Relaxed structures: GaAlN2

A uniaxial stress strained GaAlN2 along [11-20]. Positive strain is tensile. Indices refer to the conventional cell of the ordered crystal (R3m). On the cubic axes of the simpler crystal in which Al and Ga aren't told apart, [11-20] is of the type <110>. The atoms and the rest of the lattice relaxed, so that the only stress is the imposed one.

GaAlN2 (R3m), -1.5% uniaxial strain along [11-20], relaxed in PBEsol (VASP):
{"group": "Cm", "cell": {"a": 5.465, "b": 3.091, "c": 5.462, "beta": 110.04}, "sites": [["Al", "2a", 0.4993, 0.5, 0.9995], ["Ga", "2a", 0.4996, 0, 0.5012], ["N", "2a", 0.123, 0, 0.3673], ["N", "2a", 0.1281, 0.5, 0.8821]]}

GaAlN2 (R3m), -0.75% uniaxial strain along [11-20], relaxed in PBEsol (VASP):
{"group": "Cm", "cell": {"a": 5.45, "b": 3.115, "c": 5.448, "beta": 109.77}, "sites": [["Al", "2a", 0.4995, 0.5, 0.9993], ["Ga", "2a", 0.4999, 0, 0.5009], ["N", "2a", 0.1228, 0, 0.3675], ["N", "2a", 0.1278, 0.5, 0.8823]]}

GaAlN2 (R3m), +0.75% uniaxial strain along [11-20], relaxed in PBEsol (VASP):
{"group": "Cm", "cell": {"a": 5.42, "b": 3.162, "c": 5.418, "beta": 109.19}, "sites": [["Al", "2a", 0.0001, 0, 0.0011], ["Ga", "2a", 0.4995, 0, 0.4997], ["N", "2a", 0.3728, 0, 0.1172], ["N", "2a", 0.3776, 0.5, 0.632]]}

GaAlN2 (R3m), +1.5% uniaxial strain along [11-20], relaxed in PBEsol (VASP):
{"group": "Cm", "cell": {"a": 5.405, "b": 3.185, "c": 5.402, "beta": 108.88}, "sites": [["Al", "2a", 0.4999, 0.5, 0.0014], ["Ga", "2a", 0.4992, 0, 0.5], ["N", "2a", 0.3731, 0, 0.1169], ["N", "2a", 0.3778, 0.5, 0.6317]]}

GaAlN2 (R3m), +1.5% uniaxial strain along [11-20], other dimensions held, relaxed in PBEsol (VASP):
{"group": "Cm", "cell": {"a": 5.436, "b": 3.185, "c": 5.433, "beta": 109.48}, "sites": [["Al", "2a", 0.4999, 0.5, 0.0014], ["Ga", "2a", 0.4991, 0, 0.5], ["N", "2a", 0.3731, 0, 0.1169], ["N", "2a", 0.3778, 0.5, 0.6317]]}
